NbW2TaSe8 (P3m1)

NbW2TaSe8 was derived from NbW2ReSe8 (P3m1; itself made from WSe2 by substitution) by replacing Re by Ta.

How was it computed?
Structure relaxed by PBE+D3(BJ) in the program VASP.

Computing times, on virtual CPUs of a shared server
Method | k-points | One run
PBE+D3(BJ) (VASP) | 10×10×1 | 3.2 min on 1 CPU
r2SCAN (VASP) | 10×10×1 | 35 min on 1 CPU
One run is the wall time to compute the 12-atom cell from scratch, at fixed geometry with those k-points, plus any analysis of its bands, orbitals and charges, which differs between methods.

The density of states is a broadened average over interpolated bands, and can be 20% or more from the value at the Fermi level itself.

What does the calculation predict?
Property | PBE+D3(BJ)
Formation energy (eV/atom) | −0.678
Volume per atom (Å³) | 20.57
Density of states within 0.4 eV of E_F (states/eV per atom) | 0.37

It has no band gap in PBE+D3(BJ), and the states at the Fermi level are mainly Nb d, Ta d and Se p.

Where are the atoms?
The crystal is trigonal (P3m1). Its primitive cell in extended XYZ format, in Å:
12
Lattice="1.6753 2.9016 0 1.6753 -2.9016 0 0 0 -25.3895" pbc="T T T"
Se 1.675 0.967 -11.212
Se 0 0 -4.83
Se 1.675 0.967 -7.796
Se 0 0 -1.511
Se 1.675 0.967 -23.889
Se 0 0 -17.585
Se 1.675 0.967 -20.569
Se 0 0 -14.168
Nb 0 0 -9.505
W 1.675 0.967 -3.17
W 0 0 -22.229
Ta 1.675 0.967 -15.874